Relaxed structures: GaAl3P3As

One point defect at a time was put into GaAl3P3As: Al-on-P antisite (next to 3 Al and 1 Ga); As vacancy. The perfect cell has 32 atoms. Its lattice was held, and the atoms relaxed.

GaAl3P3As (Pm), relaxed in r2SCAN (VASP):
{"group": "Pm", "cell": {"a": 6.757, "b": 3.903, "c": 6.758, "beta": 109.44}, "sites": [["Al", "1a", 0.4975, 0, 0.4927], ["Al", "1b", 0.0006, 0.5, 0.4994], ["Al", "1b", 0.4958, 0.5, 0.0055], ["As", "1a", 0.6239, 0, 0.8743], ["Ga", "1a", 0.006, 0, 0.0022], ["P", "1a", 0.1252, 0, 0.3753], ["P", "1b", 0.125, 0.5, 0.8745], ["P", "1b", 0.6259, 0.5, 0.376]]}

A neutral Al-on-P antisite (next to 3 Al and 1 Ga) in GaAl3P3As (Pm), 32-atom cell, spin-polarized, relaxed in r2SCAN (VASP):
32
Lattice="4.5069 0 6.3726 -6.7578 7.8056 -0.0018 -6.7578 -7.8056 -0.0018" pbc="T T T"
Al -3.552 -2.018 0.116
Al -3.552 2.018 0.116
P -10.087 -1.989 2.326
P -10.087 1.989 2.326
As -6.742 -3.922 2.384
As -6.747 0 2.388
As 0.016 0 2.371
As -6.742 3.922 2.384
P -3.409 -1.976 2.472
P -3.409 1.976 2.472
Al -11.135 0 3.01
Al -4.47 -3.95 3.231
Al -7.896 -1.963 3.2
Al -1.166 -1.952 3.213
Al -4.471 0 3.227
Al -7.896 1.963 3.2
Al -1.166 1.952 3.213
Al -4.47 3.95 3.231
P -4.518 -3.99 5.587
P -7.794 -1.983 5.555
P -1.214 -1.979 5.576
P -4.517 0 5.583
Al 2.253 0 5.602
P -7.794 1.983 5.555
P -1.214 1.979 5.576
P -4.518 3.99 5.587
Ga -8.88 0 6.236
Ga -2.278 -3.959 6.329
Al -5.564 -1.998 6.329
Ga -2.282 0 6.332
Al -5.564 1.998 6.329
Ga -2.278 3.959 6.329

A neutral Al-on-P antisite (next to 3 Al and 1 Ga) in GaAl3P3As (Pm), 32-atom cell, spin-polarized, relaxed in PBEsol (VASP):
32
Lattice="4.5047 0 6.3705 -6.7541 7.8014 -0.002 -6.7541 -7.8014 -0.002" pbc="T T T"
Al -3.555 -2.013 0.125
Al -3.555 2.013 0.125
P -10.081 -1.989 2.318
P -10.081 1.989 2.318
As -6.736 -3.917 2.375
As -6.741 0 2.382
As 0.018 0 2.36
As -6.736 3.917 2.375
P -3.406 -1.978 2.48
P -3.406 1.978 2.48
Al -11.124 0 3.012
Al -4.467 -3.953 3.232
Al -7.894 -1.961 3.2
Al -1.162 -1.951 3.213
Al -4.465 0 3.23
Al -7.894 1.961 3.2
Al -1.162 1.951 3.213
Al -4.467 3.953 3.232
P -4.515 -4 5.587
P -7.791 -1.982 5.556
P -1.219 -1.979 5.577
P -4.514 0 5.585
Al 2.243 0 5.599
P -7.791 1.982 5.556
P -1.219 1.979 5.577
P -4.515 4 5.587
Ga -8.872 0 6.23
Ga -2.279 -3.96 6.32
Al -5.556 -2.002 6.323
Ga -2.281 0 6.326
Al -5.556 2.002 6.323
Ga -2.279 3.96 6.32

A neutral As vacancy in GaAl3P3As (Pm), 32-atom cell, spin-polarized, relaxed in r2SCAN (VASP):
31
Lattice="4.5069 0 6.3726 -6.7578 7.8056 -0.0018 -6.7578 -7.8056 -0.0018" pbc="T T T"
Ga -0.066 0 0.131
P -3.423 -5.858 2.377
As -6.763 -4.015 2.396
P -3.319 -1.912 2.378
As -6.78 0 2.408
P -3.319 1.912 2.378
As -6.763 4.015 2.396
P -3.423 5.858 2.377
Al -1.053 -1.627 3.148
Al -1.053 1.627 3.148
Al -4.447 -3.872 3.196
Al -7.954 -1.988 3.229
Al -4.469 0 3.186
Al -7.954 1.988 3.229
Al -4.447 3.872 3.196
Al 2.293 0 3.251
P -1.116 -1.922 5.533
P -1.116 1.922 5.533
P -1.15 -5.872 5.598
P -4.51 -3.896 5.57
P -4.507 0 5.566
P 2.216 0 5.582
P -4.51 3.896 5.57
P -1.15 5.872 5.598
Ga -2.245 -3.891 6.313
Ga -2.25 0 6.344
Ga -2.245 3.891 6.313
Al 1.115 -1.955 6.367
Al -5.642 -1.946 6.351
Al -5.642 1.946 6.351
Al 1.115 1.955 6.367

A neutral As vacancy in GaAl3P3As (Pm), 32-atom cell, spin-polarized, relaxed in PBEsol (VASP):
31
Lattice="4.5047 0 6.3705 -6.7541 7.8014 -0.002 -6.7541 -7.8014 -0.002" pbc="T T T"
Al -3.39 -1.953 -0.002
Al -3.39 1.953 -0.002
Ga -0.074 0 0.138
P -3.442 -5.865 2.38
As -6.759 -4.003 2.394
P -3.291 -1.908 2.382
As -6.772 0 2.402
P -3.291 1.908 2.382
As -6.759 4.003 2.394
P -3.442 5.865 2.38
Al -1.012 -1.604 3.129
Al -1.012 1.604 3.129
Al -4.435 -3.86 3.196
Al -7.968 -1.978 3.234
Al -4.455 0 3.186
Al 2.203 0 3.235
Al -7.968 1.978 3.234
Al -4.435 3.86 3.196
P -1.112 -1.918 5.519
P -1.112 1.918 5.519
P -1.159 -5.873 5.609
P -4.503 -3.892 5.572
P -4.501 0 5.567
P 2.218 0 5.584
P -4.503 3.892 5.572
P -1.159 5.873 5.609
Ga -2.242 -3.881 6.308
Ga -2.247 0 6.334
Ga -2.242 3.881 6.308
Al -5.64 -1.944 6.352
Al -5.64 1.944 6.352
